Relaxed structures: InAl7

In InAl7, every In atom was replaced by Mg, Zn, Tl or Pb. Each began in the structure of InAl7, and the atoms and the lattice relaxed within its symmetry.

InAl7 (R-3m), unstable to distortion according to a learned potential, relaxed in LDA:
{"group": "R-3m", "cell": {"a": 2.895, "c": 56.493}, "sites": [["Al", "3b", 0, 0, 0.5], ["Al", "6c", 0, 0, 0.127], ["Al", "6c", 0, 0, 0.2459], ["Al", "6c", 0, 0, 0.3807], ["In", "3a", 0, 0, 0]]}
